Relaxed structures: CuInSnO4

One point defect at a time was put into CuInSnO4: In-on-Cu antisite; In vacancy. The perfect cell has 28 atoms. Its lattice was held, and the atoms relaxed.

A neutral In-on-Cu antisite in CuInSnO4 (Imma), 28-atom cell, spin-polarized, relaxed in PBEsol (VASP):
{"group": "P2/m", "cell": {"a": 6.037, "b": 6.43, "c": 9.158, "beta": 90.0}, "sites": [["Cu", "1c", 0, 0, 0.5], ["Cu", "1e", 0.5, 0.5, 0], ["Cu", "1g", 0.5, 0, 0.5], ["In", "1b", 0, 0.5, 0], ["In", "4o", 0.2889, 0.2476, 0.2555], ["O", "2m", 0.0353, 0, 0.2615], ["O", "2m", 0.4772, 0, 0.7781], ["O", "2n", 0.033, 0.5, 0.2382], ["O", "2n", 0.4768, 0.5, 0.7252], ["O", "4o", 0.2625, 0.2124, 0.4905], ["O", "4o", 0.2666, 0.2782, 0.0142], ["Sn", "2m", 0.2024, 0, 0.9025], ["Sn", "2n", 0.2068, 0.5, 0.5909]]}

A neutral In vacancy in CuInSnO4 (Imma), 28-atom cell, spin-polarized, relaxed in PBEsol (VASP):
{"group": "P2/m", "cell": {"a": 6.43, "b": 6.037, "c": 9.158, "beta": 90.0}, "sites": [["Cu", "4o", 0.234, 0.2503, 0.7702], ["In", "1d", 0.5, 0, 0], ["In", "1f", 0, 0.5, 0.5], ["In", "1h", 0.5, 0.5, 0.5], ["O", "2m", 0.0466, 0, 0.735], ["O", "2m", 0.4721, 0, 0.7564], ["O", "2n", 0.0126, 0.5, 0.7451], ["O", "2n", 0.4546, 0.5, 0.7424], ["O", "4o", 0.2513, 0.2635, 0.4781], ["O", "4o", 0.2623, 0.2457, 0.0044], ["Sn", "2m", 0.2429, 0, 0.3436], ["Sn", "2n", 0.2668, 0.5, 0.1356]]}
